Relaxed structures: Y3Zn2Ga4

In Y3Zn2Ga4, one Y atom in 9 (site 2 of 2) was replaced by Zr, Hf or Ta. All runs used one cell of 27 atoms, in which the atoms and the lattice relaxed.

Y3Zn2Ga4 (C2/m), relaxed in r2SCAN+SOC:
{"group": "C2/m", "cell": {"a": 10.62, "b": 4.312, "c": 8.36, "beta": 108.1}, "sites": [["Ga", "4i", 0.0647, 0, 0.3979], ["Ga", "4i", 0.2077, 0.5, 0.0437], ["Y", "2a", 0, 0, 0], ["Y", "4i", 0.166, 0.5, 0.6683], ["Zn", "4i", 0.1121, 0.5, 0.2807]]}

Zr substituting for Y (site 2 of 2) in Y3Zn2Ga4 (C2/m), 1 in 9, relaxed in r2SCAN:
27
Lattice="5.25 -6.4692 0.041 -5.25 -6.4692 -0.041 2.7398 0 -7.8475" pbc="T T T"
Y -2.463 -6.469 -7.822
Ga -0.351 -8.615 -7.405
Ga 4.861 -6.469 -7.425
Ga -0.351 -4.323 -7.405
Zn 2.988 -6.469 -5.806
Zn 3.366 -10.786 -5.441
Zn 3.366 -2.153 -5.441
Y 0.191 -10.851 -5.292
Zr 0.14 -6.469 -5.25
Y 0.191 -2.087 -5.292
Ga 2.378 -8.612 -4.717
Ga -2.835 -6.469 -4.702
Ga 2.378 -4.326 -4.717
Ga 0.303 -8.612 -3.247
Ga 0.303 -4.326 -3.247
Ga 5.731 -6.469 -2.944
Y 2.526 -6.469 -2.616
Y 2.534 -10.765 -2.515
Y 2.534 -2.174 -2.515
Zn -0.607 -10.798 -2.403
Zn -0.607 -2.14 -2.403
Zn -0.549 -6.469 -2.322
Ga 3.146 -8.604 -0.387
Ga 3.146 -4.334 -0.387
Ga -1.994 -6.469 -0.279
Y 0.021 -8.705 -0.039
Y 0.021 -4.234 -0.039

Zr substituting for Y (site 2 of 2) in Y3Zn2Ga4 (C2/m), 1 in 9, relaxed in PBEsol:
27
Lattice="5.1663 -6.466 -0.045 -5.1663 -6.466 0.045 2.8241 0 -7.7667" pbc="T T T"
Y -2.3 -6.466 -7.657
Ga 4.92 -6.466 -7.371
Ga -0.19 -8.613 -7.248
Ga -0.19 -4.319 -7.248
Zn 3.063 -6.466 -5.74
Zn 3.369 -10.781 -5.436
Zn 3.369 -2.151 -5.436
Y 0.247 -10.84 -5.196
Zr 0.221 -6.466 -5.17
Y 0.247 -2.092 -5.196
Ga 2.378 -8.613 -4.72
Ga 2.378 -4.32 -4.72
Ga -2.718 -6.466 -4.593
Ga 0.368 -8.61 -3.165
Ga 0.368 -4.322 -3.165
Ga 5.682 -6.466 -2.998
Y 2.55 -6.466 -2.627
Y 2.559 -10.755 -2.531
Y 2.559 -2.177 -2.531
Zn -0.521 -10.791 -2.314
Zn -0.502 -6.466 -2.284
Zn -0.521 -2.141 -2.314
Ga 3.079 -8.603 -0.451
Ga 3.079 -4.329 -0.451
Ga -1.994 -6.466 -0.288
Y 0.022 -8.682 -0.037
Y 0.022 -4.25 -0.037

Zr substituting for Y (site 2 of 2) in Y3Zn2Ga4 (C2/m), 1 in 9, relaxed in r2SCAN+SOC:
27
Lattice="5.2499 -6.4682 0.04 -5.2499 -6.4682 -0.04 2.7413 0 -7.8473" pbc="T T T"
Y -2.463 -6.468 -7.821
Ga -0.349 -8.614 -7.403
Ga 4.86 -6.468 -7.427
Ga -0.349 -4.322 -7.403
Zn 2.991 -6.468 -5.804
Zn 3.367 -10.784 -5.441
Zn 3.367 -2.152 -5.441
Y 0.192 -10.85 -5.292
Zr 0.143 -6.468 -5.25
Y 0.192 -2.087 -5.292
Ga 2.378 -8.611 -4.717
Ga -2.835 -6.468 -4.703
Ga 2.378 -4.325 -4.717
Ga 0.304 -8.611 -3.246
Ga 0.304 -4.325 -3.246
Ga 5.731 -6.468 -2.947
Y 2.528 -6.468 -2.617
Y 2.535 -10.763 -2.515
Y 2.535 -2.173 -2.515
Zn -0.605 -10.796 -2.401
Zn -0.605 -2.14 -2.401
Zn -0.545 -6.468 -2.319
Ga 3.144 -8.603 -0.389
Ga 3.144 -4.333 -0.389
Ga -1.996 -6.468 -0.281
Y 0.021 -8.703 -0.039
Y 0.021 -4.234 -0.039

Zr substituting for Y (site 2 of 2) in Y3Zn2Ga4 (C2/m), 1 in 9, relaxed in HSE06:
27
Lattice="5.2577 -6.5238 0.0014 -5.2577 -6.5238 -0.0014 2.8034 0 -7.8768" pbc="T T T"
Y -2.407 -6.524 -7.823
Ga 4.894 -6.524 -7.504
Ga -0.302 -8.684 -7.423
Ga -0.302 -4.364 -7.423
Zn 3.005 -6.524 -5.854
Zn 3.415 -10.879 -5.472
Zn 3.415 -2.168 -5.472
Y 0.229 -10.941 -5.308
Y 0.229 -2.107 -5.308
Zr 0.167 -6.524 -5.24
Ga 2.441 -8.685 -4.706
Ga -2.817 -6.524 -4.695
Ga 2.441 -4.363 -4.706
Ga 0.318 -8.682 -3.274
Ga 0.318 -4.366 -3.274
Ga 5.779 -6.524 -2.988
Y 2.559 -6.524 -2.642
Y 2.558 -10.868 -2.533
Y 2.558 -2.179 -2.533
Zn -0.614 -10.889 -2.43
Zn -0.614 -2.159 -2.43
Zn -0.489 -6.524 -2.27
Ga 3.168 -8.676 -0.394
Ga 3.168 -4.372 -0.394
Ga -1.975 -6.524 -0.225
Y 0.022 -8.794 -0.038
Y 0.022 -4.253 -0.038

Hf substituting for Y (site 2 of 2) in Y3Zn2Ga4 (C2/m), 1 in 9, relaxed in r2SCAN:
27
Lattice="5.2404 -6.4691 0.0334 -5.2404 -6.4691 -0.0334 2.7461 0 -7.8359" pbc="T T T"
Y -2.431 -6.469 -7.776
Ga -0.319 -8.615 -7.37
Ga 4.878 -6.469 -7.403
Ga -0.319 -4.324 -7.37
Zn 2.949 -6.469 -5.844
Zn 3.401 -10.786 -5.405
Zn 3.401 -2.152 -5.405
Y 0.206 -10.876 -5.282
Y 0.206 -2.062 -5.282
Hf 0.149 -6.469 -5.24
Ga 2.379 -8.612 -4.725
Ga 2.379 -4.326 -4.725
Ga -2.786 -6.469 -4.646
Ga 0.289 -8.615 -3.263
Ga 0.289 -4.323 -3.263
Ga 5.727 -6.469 -2.924
Y 2.494 -6.469 -2.629
Y 2.512 -10.751 -2.497
Y 2.512 -2.188 -2.497
Zn -0.619 -10.806 -2.41
Zn -0.599 -6.469 -2.369
Zn -0.619 -2.132 -2.41
Ga 3.134 -8.595 -0.399
Ga 3.134 -4.343 -0.399
Ga -1.953 -6.469 -0.252
Y 0.032 -8.724 -0.057
Y 0.032 -4.214 -0.057

Hf substituting for Y (site 2 of 2) in Y3Zn2Ga4 (C2/m), 1 in 9, relaxed in PBEsol:
27
Lattice="5.1619 -6.4632 -0.0466 -5.1619 -6.4632 0.0466 2.8242 0 -7.7598" pbc="T T T"
Y -2.278 -6.463 -7.623
Ga 4.92 -6.463 -7.369
Ga -0.163 -8.611 -7.218
Ga -0.163 -4.316 -7.218
Zn 3.019 -6.463 -5.779
Zn 3.397 -10.777 -5.403
Zn 3.397 -2.15 -5.403
Y 0.25 -10.864 -5.191
Hf 0.22 -6.463 -5.16
Y 0.25 -2.062 -5.191
Ga 2.364 -8.612 -4.736
Ga 2.364 -4.314 -4.736
Ga -2.691 -6.463 -4.556
Ga 0.347 -8.609 -3.186
Ga 0.347 -4.317 -3.186
Ga 5.679 -6.463 -2.979
Y 2.526 -6.463 -2.645
Y 2.542 -10.739 -2.513
Y 2.542 -2.187 -2.513
Zn -0.528 -10.793 -2.316
Zn -0.532 -6.463 -2.31
Zn -0.528 -2.134 -2.316
Ga 3.077 -8.589 -0.456
Ga 3.077 -4.337 -0.456
Ga -1.957 -6.463 -0.26
Y 0.036 -8.697 -0.054
Y 0.036 -4.229 -0.054

Hf substituting for Y (site 2 of 2) in Y3Zn2Ga4 (C2/m), 1 in 9, relaxed in r2SCAN+SOC:
27
Lattice="5.2403 -6.4691 0.0305 -5.2403 -6.4691 -0.0305 2.7504 0 -7.8357" pbc="T T T"
Y -2.427 -6.469 -7.773
Ga -0.313 -8.615 -7.366
Ga 4.876 -6.469 -7.409
Ga -0.313 -4.323 -7.366
Zn 2.953 -6.469 -5.842
Zn 3.404 -10.787 -5.406
Zn 3.404 -2.151 -5.406
Y 0.207 -10.877 -5.281
Y 0.207 -2.061 -5.281
Hf 0.152 -6.469 -5.239
Ga 2.376 -8.614 -4.729
Ga 2.376 -4.325 -4.729
Ga -2.787 -6.469 -4.649
Ga 0.291 -8.615 -3.262
Ga 0.291 -4.324 -3.262
Ga 5.727 -6.469 -2.93
Y 2.498 -6.469 -2.632
Y 2.517 -10.751 -2.499
Y 2.517 -2.187 -2.499
Zn -0.612 -10.806 -2.403
Zn -0.589 -6.469 -2.36
Zn -0.612 -2.133 -2.403
Ga 3.133 -8.595 -0.402
Ga 3.133 -4.343 -0.402
Ga -1.957 -6.469 -0.253
Y 0.032 -8.723 -0.056
Y 0.032 -4.215 -0.056

Hf substituting for Y (site 2 of 2) in Y3Zn2Ga4 (C2/m), 1 in 9, relaxed in HSE06:
27
Lattice="5.2526 -6.5218 -0.0014 -5.2526 -6.5218 0.0014 2.8048 0 -7.8703" pbc="T T T"
Y -2.386 -6.522 -7.787
Ga 4.933 -6.522 -7.459
Ga -0.275 -8.683 -7.395
Ga -0.275 -4.361 -7.395
Zn 2.989 -6.522 -5.877
Zn 3.438 -10.874 -5.447
Zn 3.438 -2.17 -5.447
Y 0.241 -10.958 -5.299
Y 0.241 -2.086 -5.299
Hf 0.177 -6.522 -5.245
Ga 2.436 -8.679 -4.721
Ga 2.436 -4.365 -4.721
Ga -2.772 -6.522 -4.644
Ga 0.311 -8.684 -3.28
Ga 0.311 -4.36 -3.28
Ga 5.779 -6.522 -2.96
Y 2.519 -6.522 -2.644
Y 2.535 -10.847 -2.52
Y 2.535 -2.197 -2.52
Zn -0.626 -10.895 -2.436
Zn -0.626 -2.149 -2.436
Zn -0.567 -6.522 -2.346
Ga 3.153 -8.668 -0.409
Ga 3.153 -4.376 -0.409
Ga -1.951 -6.522 -0.222
Y 0.032 -8.799 -0.057
Y 0.032 -4.244 -0.057

Ta substituting for Y (site 2 of 2) in Y3Zn2Ga4 (C2/m), 1 in 9, relaxed in r2SCAN:
27
Lattice="5.2176 -6.4546 0.0134 -5.2176 -6.4546 -0.0134 2.764 0 -7.8037" pbc="T T T"
Y -2.383 -6.455 -7.701
Ga 4.843 -6.455 -7.412
Ga -0.279 -8.587 -7.309
Ga -0.279 -4.322 -7.309
Zn 2.925 -6.455 -5.825
Zn 3.438 -10.782 -5.371
Zn 3.438 -2.128 -5.371
Y 0.25 -10.858 -5.27
Y 0.25 -2.051 -5.27
Ta 0.195 -6.455 -5.2
Ga 2.41 -8.601 -4.695
Ga 2.41 -4.308 -4.695
Ga -2.738 -6.455 -4.61
Ga 0.286 -8.574 -3.286
Ga 0.286 -4.335 -3.286
Ga 5.706 -6.455 -2.924
Y 2.467 -6.455 -2.635
Y 2.491 -10.734 -2.473
Y 2.491 -2.175 -2.473
Zn -0.649 -10.775 -2.445
Zn -0.649 -2.134 -2.445
Zn -0.567 -6.455 -2.318
Ga 3.136 -8.57 -0.408
Ga 3.136 -4.34 -0.408
Ga -1.968 -6.455 -0.221
Y 0.034 -8.719 -0.051
Y 0.034 -4.191 -0.051

Ta substituting for Y (site 2 of 2) in Y3Zn2Ga4 (C2/m), 1 in 9, relaxed in PBEsol:
27
Lattice="5.145 -6.442 -0.0513 -5.145 -6.442 0.0513 2.8221 0 -7.7302" pbc="T T T"
Y -2.251 -6.442 -7.57
Ga 4.872 -6.442 -7.37
Ga -0.157 -8.572 -7.18
Ga -0.157 -4.312 -7.18
Zn 2.973 -6.442 -5.771
Zn 3.426 -10.758 -5.363
Zn 3.426 -2.126 -5.363
Y 0.284 -10.839 -5.189
Y 0.284 -2.045 -5.189
Ta 0.246 -6.442 -5.126
Ga 2.401 -8.587 -4.688
Ga 2.401 -4.297 -4.688
Ga -2.649 -6.442 -4.522
Ga 0.33 -8.563 -3.219
Ga 0.33 -4.321 -3.219
Ga 5.658 -6.442 -2.961
Y 2.489 -6.442 -2.644
Y 2.508 -10.712 -2.48
Y 2.508 -2.172 -2.48
Zn -0.577 -10.752 -2.366
Zn -0.577 -2.132 -2.366
Zn -0.52 -6.442 -2.279
Ga 3.086 -8.554 -0.449
Ga 3.086 -4.33 -0.449
Ga -1.953 -6.442 -0.224
Y 0.038 -8.691 -0.053
Y 0.038 -4.193 -0.053

Ta substituting for Y (site 2 of 2) in Y3Zn2Ga4 (C2/m), 1 in 9, relaxed in r2SCAN+SOC:
27
Lattice="5.2177 -6.4539 0.0137 -5.2177 -6.4539 -0.0137 2.7636 0 -7.804" pbc="T T T"
Y -2.384 -6.454 -7.702
Ga 4.842 -6.454 -7.413
Ga -0.28 -8.586 -7.31
Ga -0.28 -4.321 -7.31
Zn 2.924 -6.454 -5.825
Zn 3.439 -10.78 -5.37
Zn 3.439 -2.127 -5.37
Y 0.25 -10.858 -5.271
Y 0.25 -2.049 -5.271
Ta 0.193 -6.454 -5.201
Ga 2.409 -8.6 -4.695
Ga 2.409 -4.308 -4.695
Ga -2.74 -6.454 -4.613
Ga 0.286 -8.573 -3.285
Ga 0.286 -4.335 -3.285
Ga 5.706 -6.454 -2.924
Y 2.468 -6.454 -2.635
Y 2.491 -10.734 -2.473
Y 2.491 -2.174 -2.473
Zn -0.648 -10.774 -2.444
Zn -0.648 -2.134 -2.444
Zn -0.565 -6.454 -2.317
Ga 3.135 -8.569 -0.409
Ga 3.135 -4.339 -0.409
Ga -1.968 -6.454 -0.221
Y 0.034 -8.717 -0.051
Y 0.034 -4.19 -0.051

Ta substituting for Y (site 2 of 2) in Y3Zn2Ga4 (C2/m), 1 in 9, relaxed in HSE06:
27
Lattice="5.2306 -6.5024 -0.0214 -5.2306 -6.5024 0.0214 2.8231 0 -7.8351" pbc="T T T"
Y -2.336 -6.502 -7.709
Ga 4.873 -6.502 -7.493
Ga -0.235 -8.65 -7.329
Ga -0.235 -4.355 -7.329
Zn 2.966 -6.502 -5.85
Zn 3.469 -10.863 -5.416
Zn 3.469 -2.142 -5.416
Y 0.279 -10.935 -5.287
Y 0.279 -2.07 -5.287
Ta 0.223 -6.502 -5.189
Ga 2.453 -8.666 -4.702
Ga 2.453 -4.338 -4.702
Ga -2.731 -6.502 -4.615
Ga 0.313 -8.634 -3.298
Ga 0.313 -4.37 -3.298
Ga 5.757 -6.502 -2.967
Y 2.507 -6.502 -2.662
Zn -0.643 -10.852 -2.459
Y 2.52 -10.825 -2.495
Zn -0.643 -2.153 -2.459
Y 2.52 -2.18 -2.495
Zn -0.512 -6.502 -2.267
Ga 3.157 -8.633 -0.417
Ga 3.157 -4.372 -0.417
Ga -1.966 -6.502 -0.181
Y 0.032 -8.791 -0.047
Y 0.032 -4.214 -0.047
